Relaxed structures: AgNiO2

One point defect at a time was put into AgNiO2: O vacancy; Ag-on-Ni antisite; Ag vacancy. The perfect cell has 28 atoms. Its lattice was held, and the atoms relaxed.

AgNiO2 (R-3m), spin-polarized, relaxed in PBE:
{"group": "R-3m", "cell": {"a": 2.961, "c": 18.49}, "sites": [["Ag", "3a", 0, 0, 0], ["Ni", "3b", 0, 0, 0.5], ["O", "6c", 0, 0, 0.1143]]}

A neutral O vacancy in AgNiO2 (R-3m), 28-atom cell, spin-polarized, relaxed in PBE:
{"group": "R3", "cell": {"a": 7.835, "c": 18.49}, "sites": [["Ag", "3a", 0, 0, 0.0136], ["Ag", "9b", 0.0588, 0.2448, 0.6671], ["Ag", "9b", 0.1481, 0.7177, 0.9987], ["Ni", "3a", 0, 0, 0.5013], ["Ni", "9b", 0.0457, 0.2312, 0.1645], ["Ni", "9b", 0.1409, 0.7119, 0.5001], ["O", "3a", 0, 0, 0.8855], ["O", "9b", 0.0547, 0.2453, 0.7808], ["O", "9b", 0.0647, 0.2421, 0.5542], ["O", "9b", 0.1451, 0.7221, 0.1143], ["O", "9b", 0.1562, 0.7104, 0.8821]]}

A neutral Ag-on-Ni antisite in AgNiO2 (R-3m), 28-atom cell, spin-polarized, relaxed in PBE:
{"group": "R-3", "cell": {"a": 7.835, "c": 18.49}, "sites": [["Ag", "3a", 0, 0, 0], ["Ag", "3b", 0, 0, 0.5], ["Ag", "18f", 0.0492, 0.2429, 0.1668], ["Ni", "18f", 0.0418, 0.2309, 0.6671], ["O", "6c", 0, 0, 0.3848], ["O", "18f", 0.0486, 0.2363, 0.2797], ["O", "18f", 0.0559, 0.2706, 0.0548]]}

A neutral Ag vacancy in AgNiO2 (R-3m), 28-atom cell, spin-polarized, relaxed in PBE:
{"group": "R-3", "cell": {"a": 7.835, "c": 18.49}, "sites": [["Ag", "18f", 0.0491, 0.243, 0.6652], ["Ni", "3b", 0, 0, 0.5], ["Ni", "18f", 0.0472, 0.2338, 0.1677], ["O", "6c", 0, 0, 0.119], ["O", "18f", 0.0454, 0.2447, 0.5512], ["O", "18f", 0.0515, 0.2432, 0.7792]]}
